Crystal record: Hg4BeSe2Te3 (R3m)

Hg4BeSe2Te3 was built from Hg4ZnSe2Te3 (R3m; itself made from Hg4ZnTe5 by substitution) by replacing Zn by Be.

How was it computed?
VASP relaxed the cell in r2SCAN, with PBE PAW potentials (Be, Se, Te, Hg), a 450 eV cutoff, Gaussian smearing of 0.02 eV. A copy was also relaxed with PBEsol (VASP), the machine-learned potential MACE-MPA-0 and GAM (VASP).

Computing times, on virtual CPUs of a shared Intel Xeon server
Method | k-points | One run
r2SCAN (VASP) | 7×7×7 | 6.2 min on 8 CPUs
PBEsol (VASP) | 7×7×7 | 2.7 min on 2 CPUs
GAM (VASP) | 7×7×7 | 3.6 min on 2 CPUs
HSE06 (VASP) | 4×4×4 | 20 min on 16 CPUs
MACE-MPA-0 | n/a | under 1 s on 1 CPU
One run is the wall time to compute the 10-atom cell from scratch, at fixed geometry with those k-points, plus any analysis of its bands, orbitals and charges, which differs between methods. Semilocal runs correct the energies, forces and stresses of HSE06 (VASP) for a coarse k-mesh, and a single run's time leaves them out.

A machine-learned potential finds that this structure, once disturbed, distorts and gains at least 64 meV per atom. GAM is a nonseparable gradient functional of the Minnesota family, made for molecules, including those with transition metals.

Where are the atoms?
The crystal is trigonal (R3m). Its primitive cell in fractional coordinates:
a, b, c = 4.41, 4.41, 18.403 Å; α, β, γ = 90°, 96.88°, 120°
Be 0.8065 0.4033 0.2098
Se 0.2909 0.1455 0.4364
Se 0.4928 0.7464 0.2392
Te 0.908 0.954 0.862
Te 0.0965 0.5483 0.6448
Te 0.7186 0.3593 0.078
Hg 0.0099 0.0049 0.0148
Hg 0.1985 0.5992 0.7977
Hg 0.3875 0.1937 0.5812
Hg 0.5908 0.7954 0.3861

Be has 3 Se at 2.60 and 1 Te at 2.40 Å.

What is known of its stability?
At 0 K, MACE-MPA-0 finds it unstable against strain.

What does the calculation predict?
Property | Method and value
Formation energy (eV/atom) | r2SCAN gives −0.188, PBEsol gives −0.132, MACE-MPA-0 gives −0.147, GAM gives 0.076
Volume per atom (Å³) | r2SCAN gives 30.70, PBEsol gives 29.93, MACE-MPA-0 gives 31.73, GAM gives 33.76

It has no band gap in r2SCAN.